Computed properties of InGaSbCl (P3m1)

InGaSbCl was built from InGaSbBr (P3m1; itself made from GaSe by substitution) by replacing Br by Cl.

How was it computed?
VASP relaxed the cell in rev-vdW-DF2, with PBE PAW potentials (Cl, Ga_d, In_d, Sb), a 450 eV cutoff, Gaussian smearing of 0.1 eV.

Computing times, on virtual CPUs of a shared server
Method | k-points | One run
rev-vdW-DF2 (VASP) | 13×13×2 | 3.4 min on 12 CPUs
One run is the wall time to compute the 8-atom cell from scratch, at fixed geometry with those k-points, plus any analysis of its bands, orbitals and charges, which differs between methods.

A machine-learned potential finds that this structure, once disturbed, distorts and gains at least 82 meV per atom. The density of states is a broadened average over interpolated bands, and can be 20% or more from the value at the Fermi level itself.

Where are the atoms?
data_InGaSbCl
_symmetry_space_group_name_H-M 'P3m1'
_symmetry_Int_Tables_number 156
_cell_length_a 3.71
_cell_length_b 3.71
_cell_length_c 20.098
_cell_angle_alpha 90
_cell_angle_beta 90
_cell_angle_gamma 120
loop_
_atom_site_label
_atom_site_fract_x
_atom_site_fract_y
_atom_site_fract_z
Ga1 0.3333 0.6667 0.8981
Ga2 0 0 0.5725
Cl1 0 0 0.8197
Cl2 0 0 0.1818
In1 0.3333 0.6667 0.0915
In2 0 0 0.4415
Sb1 0.6667 0.3333 0.6557
Sb2 0.6667 0.3333 0.3392

What does the calculation predict?
Method | Formation energy (eV/atom) | Volume per atom (Å³) | Density of states at E_F (states/eV per atom)
rev-vdW-DF2 | −0.268 | 29.95 | 0.28

It has no band gap in rev-vdW-DF2. Local-orbital optB88-vdW in the program CP2K has no result, as it failed a test of convergence.